Relaxed structures: PtAgF6

The amount of O in PtAgF6 was varied, by putting it in place of one F atom in cells of 48 and 16 atoms. In each cell the atoms and the lattice relaxed.

PtAgF6 (P-31c), relaxed in PBEsol:
{"group": "P-31c", "cell": {"a": 5.094, "c": 9.795}, "sites": [["Ag", "2c", "1/3", "2/3", 0.25], ["F", "12i", 0.0232, 0.3179, 0.6145], ["Pt", "2b", 0, 0, 0]]}

PtAgF6 (P-31c), relaxed in HSE06:
{"group": "P-31c", "cell": {"a": 5.189, "c": 9.847}, "sites": [["Ag", "2c", "1/3", "2/3", 0.25], ["F", "12i", 0.0179, 0.3077, 0.6126], ["Pt", "2b", 0, 0, 0]]}

O substituting for F in PtAgF6 (P-31c), 2.78% O, relaxed in r2SCAN:
48
Lattice="-7.5194 4.3246 -0.076 0.0535 8.7397 -0.1056 2.4613 -4.2387 -9.8038" pbc="T T T"
Pt -4.89 0.065 -9.853
F -0.695 1.494 -8.903
F -3.078 3.062 -8.868
F 1.728 0.245 -8.765
F 1.984 3.08 -8.788
F -0.864 4.586 -8.77
F -3.312 5.739 -8.796
F -0.549 -1.172 -8.747
F -3.309 0.135 -8.725
F 1.739 -3.003 -8.602
Ag -4.981 2.955 -7.462
Ag -2.5 7.271 -7.482
Ag 0.051 2.96 -7.432
F -4.205 4.571 -6.183
F 0.671 1.298 -6.066
F -1.975 3.048 -6.141
F -1.736 5.731 -6.129
F -4.534 7.482 -6.115
F 0.547 -1.372 -6.026
F -1.759 0.075 -6.02
F -4.392 1.354 -6.011
F 0.733 4.555 -5.998
Pt -2.666 4.439 -5.021
Pt -0.172 0.002 -4.91
Pt -5.233 8.843 -4.94
F -3.53 3.141 -3.91
F -6.11 4.283 -3.897
F -1.131 4.301 -3.86
F -3.345 5.871 -3.903
F -6.018 7.462 -3.865
F -3.626 8.709 -3.884
O -5.825 10.23 -3.885
F -0.853 1.433 -3.79
F -0.903 7.416 -3.841
Ag 0.138 5.733 -2.625
Ag -2.578 1.434 -2.469
Ag -5.017 5.737 -2.523
F -3.796 4.231 -1.275
F -1.529 5.748 -1.323
F -3.985 7.471 -1.306
F -6.399 8.625 -1.304
F -6.467 11.767 -1.327
F -1.442 2.978 -1.178
F -6.686 5.751 -1.157
F -1.337 8.663 -1.19
F -4.184 10.207 -1.2
Pt -2.263 4.365 -0.127
Pt -4.848 8.725 -0.14

O substituting for F in PtAgF6 (P-31c), 2.78% O, relaxed in PBEsol:
48
Lattice="-7.6036 4.3731 -0.0916 0.0357 8.8065 -0.0714 2.4521 -4.3141 -9.7728" pbc="T T T"
Pt -5.027 0.027 -9.819
F -0.744 1.453 -8.881
F -3.193 3.065 -8.805
F -3.413 5.755 -8.75
F -0.637 -1.218 -8.737
F -3.447 0.086 -8.695
F 1.657 0.186 -8.745
F 1.892 3.067 -8.7
F -0.977 4.581 -8.743
F 1.707 -3.069 -8.567
Ag -5.089 2.98 -7.447
Ag -0.027 2.986 -7.396
Ag -2.577 7.304 -7.435
F -4.218 4.583 -6.157
F 0.667 1.298 -6.054
F -1.972 3.065 -6.118
F -1.759 5.758 -6.101
F -4.565 7.564 -6.062
F 0.576 -1.388 -6.009
F -1.741 0.044 -6.018
F -4.439 1.379 -6.012
F 0.777 4.564 -5.943
Pt -2.678 4.457 -5.002
Pt -0.16 -0.01 -4.903
Pt -5.277 8.927 -4.901
F -3.539 3.154 -3.895
F -6.183 4.327 -3.9
F -3.377 5.877 -3.89
F -3.66 8.802 -3.854
O -5.897 10.299 -3.855
F -0.863 1.409 -3.792
F -1.141 4.322 -3.845
F -6.044 7.537 -3.821
F -0.905 7.468 -3.808
Ag 0.124 5.755 -2.596
Ag -2.612 1.442 -2.46
Ag -5.089 5.772 -2.518
F -3.861 4.276 -1.28
F -1.57 5.774 -1.314
F -4.117 7.534 -1.289
F -6.531 8.698 -1.259
F -6.617 11.859 -1.278
F -1.508 2.999 -1.187
F -4.3 10.264 -1.196
F -6.784 5.771 -1.146
F -1.398 8.736 -1.141
Pt -2.324 4.394 -0.137
Pt -4.965 8.8 -0.123

O substituting for F in PtAgF6 (P-31c), 2.78% O, relaxed in HSE06:
48
Lattice="-7.6933 4.4549 -0.0317 0.0593 9.01 -0.1032 2.573 -4.3719 -9.8299" pbc="T T T"
Pt -4.842 0.033 -9.777
F -0.481 1.482 -9.002
F 1.836 0.095 -8.861
F -3.096 3.362 -8.883
F -0.501 -1.185 -8.824
F 2.119 3.197 -8.83
F -0.853 4.784 -8.809
F -3.272 6.032 -8.798
F -3.271 -0.005 -8.605
F 1.984 -3.176 -8.548
Ag 0.157 3.037 -7.452
Ag -2.517 7.434 -7.462
Ag -5.062 2.999 -7.444
F -1.991 3.247 -6.177
F -4.289 4.669 -6.238
F -1.828 5.918 -6.213
F 0.546 -1.406 -5.985
F -1.879 -0.152 -5.98
F 0.442 1.235 -6.023
F -4.59 7.854 -6.038
F -4.547 1.464 -5.895
F 0.834 4.687 -5.943
Pt -2.743 4.609 -5.087
Pt -0.267 -0.111 -4.874
Pt -5.333 9.167 -4.856
F -3.531 3.302 -3.977
F -3.496 6.018 -3.991
F -1.208 4.539 -3.947
F -1.029 1.307 -3.766
F -6.402 4.454 -3.835
F -0.868 7.493 -3.802
F -6.068 7.761 -3.797
F -3.713 9.071 -3.812
O -5.977 10.541 -3.799
Ag 0.18 5.879 -2.641
Ag -5.086 5.894 -2.498
Ag -2.671 1.456 -2.439
F -1.485 5.785 -1.375
F -3.816 4.391 -1.306
F -4.13 7.843 -1.26
F -6.5 9.038 -1.295
F -1.541 2.984 -1.227
F -1.177 9.022 -1.151
F -4.208 10.571 -1.189
F -6.594 12.124 -1.22
F -6.646 5.848 -0.972
Pt -2.276 4.434 -0.179
Pt -4.939 9.116 -0.122

O substituting for F in PtAgF6 (P-31c), 8.33% O, relaxed in r2SCAN:
16
Lattice="5.048 0.01 0.2395 -2.5139 4.2911 -0.1665 0.4523 -0.1044 9.8939" pbc="T T T"
F 1.588 0.046 1.108
F 1.869 2.866 1.13
F 4.248 1.258 1.326
Ag 0.108 2.961 2.438
F 0.977 1.283 3.855
F 3.391 2.925 3.972
F 3.642 0.077 4.132
Pt 5.173 0.041 5.284
F -0.791 4.189 5.981
O -0.514 1.398 6.092
F 1.875 2.944 6.204
Ag 2.952 1.197 7.475
F -1.141 2.838 8.528
F 1.254 1.271 8.731
F 1.492 4.082 8.752
Pt -2.006 4.145 9.673

O substituting for F in PtAgF6 (P-31c), 8.33% O, relaxed in PBEsol:
16
Lattice="5.0686 0.0139 0.2059 -2.5207 4.3447 -0.1474 0.3902 -0.1005 9.8503" pbc="T T T"
F 1.619 0.043 1.102
F 1.901 2.937 1.129
F 4.302 1.276 1.283
Ag 0.078 2.966 2.427
F 0.918 1.298 3.819
F 3.358 2.987 3.958
F 3.612 0.069 4.07
Pt 5.144 0.057 5.223
F -0.838 4.255 5.956
O -0.57 1.406 6.059
F 1.85 3.019 6.172
Ag 2.913 1.215 7.425
F -1.205 2.879 8.515
F 1.213 1.271 8.686
F 1.457 4.139 8.721
Pt -2.051 4.199 9.651

O substituting for F in PtAgF6 (P-31c), 8.33% O, relaxed in HSE06:
16
Lattice="5.1492 0.0143 0.2715 -2.5613 4.3849 -0.1785 0.5268 -0.0981 9.8349" pbc="T T T"
F 1.574 0.013 1.091
F 1.859 3.016 1.165
F 4.391 1.327 1.344
Ag 0.141 3.068 2.432
F 0.962 1.305 3.856
F 3.531 3.067 3.885
F 3.773 0.029 4.171
Pt 5.325 0.013 5.286
F 1.765 -0.051 6.114
F 2.055 2.965 6.173
O 4.629 1.371 6.325
Ag 3.094 1.179 7.448
F -1.198 2.918 8.483
F 1.381 1.243 8.684
F 1.604 4.261 8.723
Pt -1.995 4.265 9.611
